Crystal record: TiSHCl (R3m)

This crystal was built from ZrSHCl (R3m) by replacing Zr by Ti.

How was it computed?
Our DFT code relaxed the cell in r2SCAN+D3(BJ), with our DFT code's soft PAW datasets, plane waves to 500 eV, Gaussian smearing of 0.1 eV. A copy was also relaxed with the hybrid HSE06+D3(BJ) (VASP) and rVV10 (our DFT code).

Computing times, on virtual CPUs of a shared Intel Xeon server
Method | k-points | One run
r2SCAN+D3(BJ) (our DFT code) | 12×12×12 | 89 s on 1 CPU
r2SCAN+D3(BJ) (GPAW) | 12×12×12 | not given
rVV10 (our DFT code) | 12×12×12 | 64 s on 1 CPU
r2SCAN (VASP) | 12×12×12 | not given
mTASK (VASP) | 12×12×12 | not given
HSE06+D3(BJ) (VASP) | 5×5×5 | not given
RPA@r2SCAN (VASP) | n/a | not given
PBEsol+DMFT (w2dynamics) | 14×14×14 | not given
One run is the wall time to compute the 4-atom cell from scratch, at fixed geometry with those k-points, plus any analysis of its bands, orbitals and charges, which differs between methods. Semilocal runs correct the energies, forces and stresses of HSE06+D3(BJ) (VASP) for a coarse k-mesh, and a single run's time leaves them out. The RPA's time for a cell covers about twenty starts of its program, on the primitive cell and several k-meshes, which count as one run. DMFT's k-points and times are for primitive cells, which can have fewer atoms, and one run covers its bands and all the iterations of its loop.

The formation energy's elemental references include the S8 molecule. HSE06+D3(BJ) (VASP): In tests on layered crystals, this functional made a layer's own lattice about 1% too small, and put the layers about 3% too close. The HSE06+D3(BJ) k-mesh is coarse, which can put its gap about 0.05 eV off.

Where are the atoms?
The crystal is trigonal (R3m). Its primitive cell in JSON:
{"lattice_angstrom": [[-3.2614, 0.0, 0.0], [1.6307, -2.8245, 0.0], [1.6307, 0.9415, 6.3196]], "species": ["H", "S", "Cl", "Ti"], "fractional": [[0.3291, 0.6645, 0.9936], [0.828, 0.414, 0.242], [0.4848, 0.2424, 0.7273], [0.9977, 0.9988, 0.9965]]}

What does the calculation predict?
Property | r2SCAN+D3(BJ) | HSE06+D3(BJ) | rVV10
Band gap (eV) | 1.44 | 2.05 | 1.19
Formation energy (eV/atom) | −1.309 | −1.271 | −1.191
Volume per atom (Å³) | 14.55 | 13.68 | 15.03
Bulk modulus (GPa) | n/a | n/a | 49
Harmonic-mean electron mass (m_e) | 1.661 | 1.338 | 1.702
Harmonic-mean hole mass (m_e) | 1.09 | 1.00 | 1.22

In r2SCAN+D3(BJ) the gap is indirect; the valence edge is mainly S p and Ti d; the conduction edge is mainly Ti d. Dynamical mean-field theory (PBEsol+DMFT in w2dynamics; U = 4.6 eV and J = 0.57 eV on Ti d; a static U of 4 eV on Cl p and 3 eV on S p) describes the paramagnet at 600 K. Such results depend on U and J, and a gap is typically 0.6 eV off. The paramagnet is an insulator, whose states are 26% Ti d just below the gap and 86% just above. It has a gap of about 1.2 eV and no large unscreened d moment.

What is known of its stability?
At 0 K, rVV10 finds no imaginary vibration at the zone centre. The RPA's numerical error is about 5 meV per atom in a crystal with a clear gap and 15 in one without, or at times three times that, so it doesn't resolve smaller differences. In RPA@r2SCAN (VASP), at the r2SCAN+D3(BJ) geometry, this crystal's formation energy from the elements is −1.187 eV/atom.